Crystal record: Ni4In (P-6m2)

This crystal was built from Ag4In (P-6m2; itself made from Ag by substitution) by replacing Ag by Cu, then replacing Cu by Ni.

Method
Structure relaxed by PBEsol in a DFT program. Relaxed separately: the machine-learned potential PET-OMat-S.

Computing times, on virtual CPUs of a shared Intel Xeon (Granite Rapids) server
Method | k-points | One run
PBEsol | 13×13×2 | 3.2 min on 4 CPUs
PET-OMat-S | n/a | under 1 s on 1 CPU
One run is the wall time to compute the 10-atom cell from scratch, at fixed geometry with those k-points, plus any analysis of its bands, orbitals and charges, which differs between methods.

Bulk Ni4In was computed with parallel spins. At its relaxed geometry under PBEsol, one antiparallel start ends within 15 meV per magnetic atom, so the true order is left open.

Structure
The crystal is hexagonal (P-6m2). Its primitive cell in JSON:
{"lattice_angstrom": [[-1.3637, 2.362, 0.0], [-1.3637, -2.362, 0.0], [0.0, 0.0, 19.5692]], "species": ["Ni", "Ni", "Ni", "Ni", "Ni", "Ni", "Ni", "Ni", "In", "In"], "fractional": [[0.3333, 0.6667, 0.5934], [0.6667, 0.3333, 0.6867], [0.3333, 0.6667, 0.7811], [0.3333, 0.6667, 0.0], [0.3333, 0.6667, 0.2189], [0.6667, 0.3333, 0.3133], [0.3333, 0.6667, 0.4066], [0.6667, 0.3333, 0.5], [0.6667, 0.3333, 0.8909], [0.6667, 0.3333, 0.1091]]}

Properties
Method | Formation energy (eV/atom) | Spin moment per atom (μB) | Volume per atom (Å³) | Bulk modulus (GPa)
PBEsol | 0.284 | 0.37 | 12.61 | n/a
PET-OMat-S | 0.283 | n/a | 13.12 | 144

It has no band gap in PBEsol, and the states at the Fermi level are mainly Ni d. r2SCAN in a DFT program has no result, as its electronic state failed the program's own checks.

Stability
At 0 K, PET-OMat-S finds no imaginary vibration in a supercell of 40 atoms. In PBEsol it is unstable against its elements.